Relaxed structures: TaMnCoGa

In TaMnCoGa, one Co atom in 8 was replaced by Fe, Ni or Ru. All runs used one cell of 32 atoms, in which the atoms and the lattice relaxed.

Fe substituting for Co in TaMnCoGa (F-43m), 1 in 8, relaxed in r2SCAN (VASP):
{"group": "F-43m", "cell": {"a": 11.798}, "sites": [["Co", "4b", 0, 0, 0.5], ["Co", "24g", 0.0002, 0.25, 0.75], ["Fe", "4a", 0, 0, 0], ["Ga", "16e", 0.1247, 0.1247, 0.8753], ["Ga", "16e", 0.1255, 0.1255, 0.3745], ["Mn", "4c", 0.25, 0.25, 0.25], ["Mn", "4d", 0.25, 0.25, 0.75], ["Mn", "24f", 0, 0, 0.2506], ["Ta", "16e", 0.124, 0.124, 0.124], ["Ta", "16e", 0.125, 0.125, 0.625]]}

Fe substituting for Co in TaMnCoGa (F-43m), 1 in 8, relaxed in PBEsol (VASP):
{"group": "F-43m", "cell": {"a": 11.745}, "sites": [["Co", "4b", 0, 0, 0.5], ["Co", "24g", 0.0002, 0.25, 0.75], ["Fe", "4a", 0, 0, 0], ["Ga", "16e", 0.1248, 0.1248, 0.8752], ["Ga", "16e", 0.1254, 0.1254, 0.3746], ["Mn", "4c", 0.25, 0.25, 0.25], ["Mn", "4d", 0.25, 0.25, 0.75], ["Mn", "24f", 0, 0, 0.2505], ["Ta", "16e", 0.1241, 0.1241, 0.1241], ["Ta", "16e", 0.125, 0.125, 0.625]]}

Ni substituting for Co in TaMnCoGa (F-43m), 1 in 8, relaxed in r2SCAN (VASP):
{"group": "F-43m", "cell": {"a": 11.809}, "sites": [["Co", "4b", 0, 0, 0.5], ["Co", "24g", 0.0001, 0.25, 0.25], ["Ga", "16e", 0.1244, 0.1244, 0.3756], ["Ga", "16e", 0.1251, 0.1251, 0.8749], ["Mn", "4c", 0.25, 0.25, 0.25], ["Mn", "4d", 0.25, 0.25, 0.75], ["Mn", "24f", 0, 0, 0.2496], ["Ni", "4a", 0, 0, 0], ["Ta", "16e", 0.1248, 0.1248, 0.6248], ["Ta", "16e", 0.1259, 0.1259, 0.1259]]}

Ni substituting for Co in TaMnCoGa (F-43m), 1 in 8, relaxed in PBEsol (VASP):
{"group": "F-43m", "cell": {"a": 11.755}, "sites": [["Co", "4b", 0, 0, 0.5], ["Co", "24g", 0.0001, 0.25, 0.25], ["Ga", "16e", 0.1244, 0.1244, 0.3756], ["Ga", "16e", 0.1251, 0.1251, 0.8749], ["Mn", "4c", 0.25, 0.25, 0.25], ["Mn", "4d", 0.25, 0.25, 0.75], ["Mn", "24f", 0, 0, 0.2496], ["Ni", "4a", 0, 0, 0], ["Ta", "16e", 0.1248, 0.1248, 0.6248], ["Ta", "16e", 0.126, 0.126, 0.126]]}

Ru substituting for Co in TaMnCoGa (F-43m), 1 in 8, relaxed in r2SCAN (VASP):
{"group": "F-43m", "cell": {"a": 11.843}, "sites": [["Co", "4b", 0, 0, 0.5], ["Co", "24g", 0.0001, 0.25, 0.25], ["Ga", "16e", 0.1251, 0.1251, 0.3749], ["Ga", "16e", 0.1267, 0.1267, 0.8733], ["Mn", "4c", 0.25, 0.25, 0.25], ["Mn", "4d", 0.25, 0.25, 0.75], ["Mn", "24f", 0, 0, 0.2513], ["Ru", "4a", 0, 0, 0], ["Ta", "16e", 0.1247, 0.1247, 0.6247], ["Ta", "16e", 0.1259, 0.1259, 0.1259]]}

Ru substituting for Co in TaMnCoGa (F-43m), 1 in 8, relaxed in PBEsol (VASP):
{"group": "F-43m", "cell": {"a": 11.788}, "sites": [["Co", "4b", 0, 0, 0.5], ["Co", "24g", 0, 0.25, 0.25], ["Ga", "16e", 0.1249, 0.1249, 0.3751], ["Ga", "16e", 0.1268, 0.1268, 0.8732], ["Mn", "4c", 0.25, 0.25, 0.25], ["Mn", "4d", 0.25, 0.25, 0.75], ["Mn", "24f", 0, 0, 0.2511], ["Ru", "4a", 0, 0, 0], ["Ta", "16e", 0.1247, 0.1247, 0.6247], ["Ta", "16e", 0.126, 0.126, 0.126]]}
